Relaxed structures: Hf4ZrS5Se5

In Hf4ZrS5Se5, one Se atom in 15 (site 4 of 5) was replaced by P or I. All runs used one cell of 45 atoms, in which the atoms and the lattice relaxed.

Hf4ZrS5Se5 (P3m1), relaxed in HSE06+D3(BJ):
{"group": "P3m1", "cell": {"a": 3.654, "c": 29.139}, "sites": [["Hf", "1a", 0, 0, 0.0032], ["Hf", "1a", 0, 0, 0.2024], ["Hf", "1a", 0, 0, 0.4025], ["Hf", "1a", 0, 0, 0.7947], ["S", "1b", "1/3", "2/3", 0.051], ["S", "1b", "1/3", "2/3", 0.4511], ["S", "1c", "2/3", "1/3", 0.3539], ["S", "1c", "2/3", "1/3", 0.5465], ["S", "1c", "2/3", "1/3", 0.7468], ["Se", "1b", "1/3", "2/3", 0.2569], ["Se", "1b", "1/3", "2/3", 0.6506], ["Se", "1b", "1/3", "2/3", 0.85], ["Se", "1c", "2/3", "1/3", 0.1478], ["Se", "1c", "2/3", "1/3", 0.9479], ["Zr", "1a", 0, 0, 0.5947]]}

P substituting for Se (site 4 of 5) in Hf4ZrS5Se5 (P3m1), 1 in 15, spin-polarized, relaxed in r2SCAN+D3(BJ):
{"group": "P31m", "cell": {"a": 6.398, "c": 29.872}, "sites": [["Hf", "3c", 0, 0.3251, 0.9986], ["Hf", "3c", 0, 0.3332, 0.7998], ["Hf", "3c", 0, 0.3333, 0.5982], ["Hf", "3c", 0, 0.3334, 0.2025], ["P", "1a", 0, 0, 0.0479], ["S", "1a", 0, 0, 0.2488], ["S", "1a", 0, 0, 0.4513], ["S", "1a", 0, 0, 0.6453], ["S", "2b", "1/3", "2/3", 0.2487], ["S", "2b", "1/3", "2/3", 0.4513], ["S", "2b", "1/3", "2/3", 0.6453], ["S", "3c", 0, 0.663, 0.9516], ["S", "3c", 0, 0.6667, 0.5511], ["Se", "1a", 0, 0, 0.8526], ["Se", "2b", "1/3", "2/3", 0.0516], ["Se", "2b", "1/3", "2/3", 0.8527], ["Se", "3c", 0, 0.6666, 0.7469], ["Se", "3c", 0, 0.6667, 0.3498], ["Se", "3c", 0, 0.6679, 0.1488], ["Zr", "3c", 0, 0.3333, 0.4043]]}

P substituting for Se (site 4 of 5) in Hf4ZrS5Se5 (P3m1), 1 in 15, spin-polarized, relaxed in rVV10:
{"group": "P31m", "cell": {"a": 6.465, "c": 29.867}, "sites": [["Hf", "3c", 0, 0.3238, 0.9984], ["Hf", "3c", 0, 0.3332, 0.7995], ["Hf", "3c", 0, 0.3333, 0.5979], ["Hf", "3c", 0, 0.3334, 0.2031], ["P", "1a", 0, 0, 0.0485], ["S", "1a", 0, 0, 0.2501], ["S", "1a", 0, 0, 0.4522], ["S", "1a", 0, 0, 0.6457], ["S", "2b", "1/3", "2/3", 0.25], ["S", "2b", "1/3", "2/3", 0.4522], ["S", "2b", "1/3", "2/3", 0.6457], ["S", "3c", 0, 0.6623, 0.9507], ["S", "3c", 0, 0.6667, 0.5502], ["Se", "1a", 0, 0, 0.8535], ["Se", "2b", "1/3", "2/3", 0.0524], ["Se", "2b", "1/3", "2/3", 0.8535], ["Se", "3c", 0, 0.6666, 0.7454], ["Se", "3c", 0, 0.6667, 0.3491], ["Se", "3c", 0, 0.6681, 0.1483], ["Zr", "3c", 0, 0.3333, 0.4049]]}

I substituting for Se (site 4 of 5) in Hf4ZrS5Se5 (P3m1), 1 in 15, spin-polarized, relaxed in r2SCAN+D3(BJ):
{"group": "P31m", "cell": {"a": 6.408, "c": 30.423}, "sites": [["Hf", "3c", 0, 0.3332, 0.2085], ["Hf", "3c", 0, 0.3333, 0.5974], ["Hf", "3c", 0, 0.3334, 0.7956], ["Hf", "3c", 0, 0.3553, 0.9919], ["I", "1a", 0, 0, 0.0551], ["S", "1a", 0, 0, 0.2537], ["S", "1a", 0, 0, 0.4531], ["S", "1a", 0, 0, 0.6437], ["S", "2b", "1/3", "2/3", 0.2537], ["S", "2b", "1/3", "2/3", 0.4531], ["S", "2b", "1/3", "2/3", 0.6437], ["S", "3c", 0, 0.6667, 0.5513], ["S", "3c", 0, 0.6788, 0.9477], ["Se", "1a", 0, 0, 0.8476], ["Se", "2b", "1/3", "2/3", 0.0465], ["Se", "2b", "1/3", "2/3", 0.8477], ["Se", "3c", 0, 0.6654, 0.1556], ["Se", "3c", 0, 0.6667, 0.3534], ["Se", "3c", 0, 0.6667, 0.7439], ["Zr", "3c", 0, 0.3333, 0.407]]}

I substituting for Se (site 4 of 5) in Hf4ZrS5Se5 (P3m1), 1 in 15, spin-polarized, relaxed in rVV10:
{"group": "P31m", "cell": {"a": 6.477, "c": 30.358}, "sites": [["Hf", "3c", 0, 0.6439, 0.0081], ["Hf", "3c", 0, 0.6666, 0.2045], ["Hf", "3c", 0, 0.6667, 0.4027], ["Hf", "3c", 0, 0.6669, 0.7913], ["I", "1a", 0, 0, 0.9439], ["S", "1a", 0, 0, 0.3557], ["S", "1a", 0, 0, 0.5461], ["S", "1a", 0, 0, 0.7456], ["S", "2b", "1/3", "2/3", 0.3557], ["S", "2b", "1/3", "2/3", 0.5461], ["S", "2b", "1/3", "2/3", 0.7455], ["S", "3c", 0, 0.321, 0.053], ["S", "3c", 0, 0.3333, 0.4495], ["Se", "1a", 0, 0, 0.1514], ["Se", "2b", "1/3", "2/3", 0.1512], ["Se", "2b", "1/3", "2/3", 0.9522], ["Se", "3c", 0, 0.3333, 0.2574], ["Se", "3c", 0, 0.3333, 0.6474], ["Se", "3c", 0, 0.335, 0.8455], ["Zr", "3c", 0, 0.6667, 0.5926]]}
